Crystal record: IrCo4Al5 (Cmmm)

The starting structure is that of CoAl (Pm-3m), with 1/5 of the Co replaced by Ir in one ordered arrangement.

How was it computed?
The geometry is from r2SCAN (our DFT code, 500 eV cutoff) under symmetry constraints. Single-point runs followed with the hybrid HSE06 (our DFT code). Values from PBEsol (our DFT code) follow a separate relaxation.

Computing times, on virtual CPUs of a shared AMD EPYC server
Method | k-points | One run
r2SCAN (our DFT code) | 11×8×8 | 94 s on 1 CPU
r2SCAN (VASP) | 11×8×8 | not given
PBEsol (our DFT code) | 11×8×8 | 52 s on 1 CPU
OFR2 (VASP) | 11×8×8 | not given
r2SCAN+rVV10 (our DFT code) | 11×8×8 | 64 s on 1 CPU
HSE06 (our DFT code) | 10×8×8 | 71 s on 12 CPUs
HISS (our DFT code) | 10×8×8 | 55 s on 12 CPUs
One run is the wall time to compute the 10-atom cell from scratch, at fixed geometry with those k-points, plus any analysis of its bands, orbitals and charges, which differs between methods.

The properties listed below are for a state with no moment on Co. HSE06 tends to make a metal's bands too wide and its moments too large, so a GGA is often nearer to measurement. The density of states is a broadened average over interpolated bands, and can be 20% or more from the value at the Fermi level itself.

Where are the atoms?
The crystal is orthorhombic (Cmmm). Its primitive cell in JSON:
{"lattice_angstrom": [[0.0, 0.0, -2.8786], [-4.0509, 0.0, 0.0], [-2.0255, 10.0944, 0.0]], "species": ["Al", "Al", "Al", "Al", "Al", "Co", "Co", "Co", "Co", "Ir"], "fractional": [[0.0, 0.0, 0.0], [0.0, 0.3952, 0.2097], [0.0, 0.7996, 0.4009], [0.0, 0.2004, 0.5991], [0.0, 0.6048, 0.7903], [0.5, 0.8981, 0.2039], [0.5, 0.2985, 0.4029], [0.5, 0.7015, 0.5971], [0.5, 0.1019, 0.7961], [0.5, 0.5, 0.0]]}

What does the calculation predict?
Method | Formation energy (eV/atom) | Volume per atom (Å³) | Bulk modulus (GPa) | Density of states at E_F (states/eV per atom)
r2SCAN | −0.630 | 11.77 | n/a | 0.40
HSE06 | n/a | n/a | n/a | 0.22
PBEsol | −0.668 | 11.75 | 203 | 0.45

It has no band gap in r2SCAN, and the states at the Fermi level are mainly Co d. It has none in HSE06 or HISS either.

What is known of its stability?
At 0 K, PBEsol finds no imaginary vibration at the zone centre.